Relaxed structures: Ba2ZrPbO6

In Ba2ZrPbO6, a fraction x of the Pb atoms was replaced by Hf. Every composition used one cell of 20 atoms with 2 of these sites, and the atoms and the lattice relaxed.

Ba4Zr2HfPbO12 (I4/mmm), relaxed in PBEsol (VASP):
{"group": "I4/mmm", "cell": {"a": 5.934, "c": 16.757}, "sites": [["Ba", "8g", 0, 0.5, 0.1254], ["Hf", "2a", 0, 0, 0], ["O", "4e", 0, 0, 0.1245], ["O", "4e", 0, 0, 0.3722], ["O", "8f", 0.25, 0.25, 0.25], ["O", "8h", 0.2434, 0.2434, 0], ["Pb", "2b", 0, 0, 0.5], ["Zr", "4e", 0, 0, 0.2485]]}

Ba4Zr2HfPbO12 (I4/mmm), relaxed in PBE (our DFT code):
{"group": "I4/mmm", "cell": {"a": 6.008, "c": 16.968}, "sites": [["Ba", "8g", 0, 0.5, 0.1257], ["Hf", "2a", 0, 0, 0], ["O", "4e", 0, 0, 0.125], ["O", "4e", 0, 0, 0.372], ["O", "8f", 0.25, 0.25, 0.25], ["O", "8h", 0.2436, 0.2436, 0], ["Pb", "2b", 0, 0, 0.5], ["Zr", "4e", 0, 0, 0.2485]]}

Ba2ZrHfO6 (P4/mmm), relaxed in r2SCAN (our DFT code):
{"group": "P4/mmm", "cell": {"a": 4.191, "c": 8.383}, "sites": [["Ba", "2h", 0.5, 0.5, 0.2508], ["Hf", "1b", 0, 0, 0.5], ["O", "2e", 0, 0.5, 0.5], ["O", "2f", 0, 0.5, 0], ["O", "2g", 0, 0, 0.2513], ["Zr", "1a", 0, 0, 0]]}
